Relaxed structures: SrWO4

Films of SrWO4 were cut with (010) or (110) faces. Each has the bulk's composition, and bare surfaces. Indices refer to the conventional cell of the ordered crystal (Cmc21). The in-plane lattice was held at the bulk's, and all atoms relaxed.

SrWO4 (Cmc21), relaxed in r2SCAN:
{"group": "Cmc2_1", "cell": {"a": 3.872, "b": 14.518, "c": 5.756}, "sites": [["O", "4a", 0, 0.0806, 0.4349], ["O", "4a", 0, 0.3069, 0.7727], ["O", "4a", 0, 0.343, 0.2225], ["O", "4a", 0, 0.4747, 0.6231], ["Sr", "4a", 0, 0.1593, 0.0075], ["W", "4a", 0, 0.4103, 0.9644]]}

The (010) surface of SrWO4 (Cmc21), 14.5 Å film, relaxed in PBEsol:
24
Lattice="5.6942 0 0 0 3.8676 0 0 0 25.9059" pbc="T T F"
O 1.462 0 6.575
O 4.191 0 6.954
Sr 0.035 1.934 7.411
W 2.689 0 7.909
O 2.563 1.934 8.084
O 0.762 0 9.009
O 3.606 0 9.636
O 5.313 1.934 10.48
W 5.441 0 10.635
O 1.226 0 11.659
Sr 2.831 1.934 11.662
O 4.332 0 12.131
O 1.485 1.934 13.775
Sr 5.678 0 14.244
O 4.073 1.934 14.247
W 2.593 1.934 15.271
O 2.466 0 15.426
O 0.759 1.934 16.27
O 3.609 1.934 16.897
O 5.41 0 17.822
W 5.536 1.934 17.997
Sr 2.883 0 18.495
O 1.344 1.934 18.952
O 4.309 1.934 19.33

The (010) surface of SrWO4 (Cmc21), 14.5 Å film, relaxed in r2SCAN:
24
Lattice="5.7533 0 0 0 3.8722 0 0 0 25.9059" pbc="T T F"
O 1.495 0 6.598
O 4.224 0 6.958
Sr 0.045 1.936 7.418
W 2.735 0 7.916
O 2.591 1.936 8.099
O 0.742 0 9.021
O 3.62 0 9.646
O 5.365 1.936 10.49
W 5.513 0 10.656
Sr 2.862 1.936 11.606
O 1.23 0 11.664
O 4.386 0 12.128
O 1.509 1.936 13.778
O 4.107 1.936 14.242
Sr 5.739 0 14.3
W 2.637 1.936 15.25
O 2.488 0 15.416
O 0.743 1.936 16.26
O 3.619 1.936 16.885
O 5.468 0 17.807
W 5.612 1.936 17.99
Sr 2.921 0 18.488
O 1.347 1.936 18.948
O 4.372 1.936 19.308

The (110) surface of SrWO4 (Cmc21), 11.2 Å film, relaxed in PBEsol:
36
Lattice="5.6942 0 0 0 7.5261 0 0 0 23.6058" pbc="T T F"
O 5.297 5.998 6.356
O 1.724 2.741 6.786
Sr 3.039 4.842 6.851
O 3.562 0.089 7.704
O 4.111 2.743 7.717
O 0.867 0.565 7.885
W 2.661 1.692 7.905
W 5.561 6.544 8.011
O 1.283 5.478 8.462
O 4.334 5.375 8.818
Sr 0.024 3.335 9.395
O 2.276 2.118 9.632
O 5.398 7.397 10.129
Sr 2.76 6.193 10.486
O 4.058 3.674 11.221
O 1.484 4.201 11.165
W 2.576 2.777 11.711
O 3.508 1.108 11.777
O 0.661 1.873 11.828
W 5.424 0.205 11.895
O 4.332 6.306 12.441
O 1.211 6.833 12.385
Sr 5.607 4.314 13.119
O 2.551 3.11 13.477
O 5.123 0.863 13.974
Sr 2.871 7.172 14.211
O 1.487 5.133 14.787
O 4.13 5.029 15.144
W 2.714 3.964 15.595
W 5.508 1.29 15.701
O 3.714 2.416 15.72
O 1.264 0.238 15.889
O 0.715 2.892 15.902
O 4.571 0.241 16.82
Sr 0.192 5.665 16.755
O 2.449 4.509 17.25
